Computed properties of Cd6TeS2Se3 (C2)

This crystal was built from Zn2SSe (P-4m2) by replacing 33.3% of the S by Te in an ordered pattern, then replacing Zn by Cd.

PBEsol: plane-wave DFT (VASP), gave the structure
PBE0@PBE: hybrid DFT (GPAW), at the PBEsol geometry
PET-OMAD-S: machine-learned potential, relaxed for itself
mBJ: DFT with a model potential (VASP), at the PBEsol geometry

Computing times, on virtual CPUs of a shared server
Method | k-points | One run
PBEsol (VASP) | 5×5×4 | not given
mBJ (VASP) | 5×5×4 | not given
PBE0@PBE (GPAW) | 3×3×2 | 3.8 min on 4 CPUs
PET-OMAD-S | n/a | under 1 s on 1 CPU
One run is the wall time to compute the 12-atom cell from scratch, at fixed geometry with those k-points, plus any analysis of its bands, orbitals and charges, which differs between methods.

Spin-orbit coupling is left out of the properties listed below, though the crystal holds Te. The formation energy's elemental references include the S8 molecule.

The crystal is monoclinic, C2 (No. 5), with a = 13.566 Å, b = 6.065 Å, c = 8.584 Å, β = 108.4°. Its sites are Te 2b (0, 0.837, 1/2); S 4c (0.3298, 0.831, 0.158); Cd 4c (0.1708, 0.078, 0.079), 4c (0.1752, 0.108, 0.595), 4c (0.4935, 0.065, 0.237); Se 2a (0, 0.834, 0), 4c (0.1664, 0.333, 0.327).

Property | Method and value
Band gap (eV) | PBEsol gives 0.54, PBE0@PBE gives 2.13, mBJ gives 1.95
Formation energy (eV/atom) | PBEsol gives −0.539, PET-OMAD-S gives −0.547
Volume per atom (Å³) | PBEsol gives 27.92, PET-OMAD-S gives 27.84
Bulk modulus (GPa) | PET-OMAD-S gives 52
Harmonic-mean electron mass (m_e) | PBEsol gives 0.062
Harmonic-mean hole mass (m_e) | PBEsol gives 0.17

In PBEsol the gap is direct; the valence edge is mainly Se p and Te p.

At 0 K, PET-OMAD-S finds no imaginary vibration in a supercell of 24 atoms.